Relaxed structures: NiS

Films of NiS with (001) faces were cut to different thicknesses. Each has the bulk's composition, and bare surfaces. The in-plane lattice was held at the bulk's, and all atoms relaxed.

The (001) surface of NiS (Fm-3m), 4.7 Å film, relaxed in PBEsol (VASP):
4
Lattice="3.2913 0 0 0 3.2913 0 0 0 15.327" pbc="T T F"
S 0 0 6.258
Ni 1.646 1.646 6.907
Ni 0 0 8.42
S 1.646 1.646 9.069

The (001) surface of NiS (Fm-3m), 9.3 Å film, relaxed in PBEsol (VASP):
8
Lattice="3.2913 0 0 0 3.2913 0 0 0 19.9809" pbc="T T F"
S 0 0 6.319
Ni 1.646 1.646 6.744
Ni 0 0 8.587
S 1.646 1.646 8.956
S 0 0 11.025
Ni 1.646 1.646 11.394
Ni 0 0 13.237
S 1.646 1.646 13.662

The (001) surface of NiS (Fm-3m), 18.6 Å film, relaxed in PBEsol (VASP):
16
Lattice="3.2913 0 0 0 3.2913 0 0 0 29.2888" pbc="T T F"
S 0 0 5.711
Ni 1.646 1.646 6.409
Ni 0 0 7.85
S 1.646 1.646 8.613
Ni 1.646 1.646 10.834
S 0 0 11.219
Ni 0 0 13.435
S 1.646 1.646 13.6
S 0 0 15.689
Ni 1.646 1.646 15.854
S 1.646 1.646 18.07
Ni 0 0 18.455
S 0 0 20.676
Ni 1.646 1.646 21.439
Ni 0 0 22.88
S 1.646 1.646 23.578
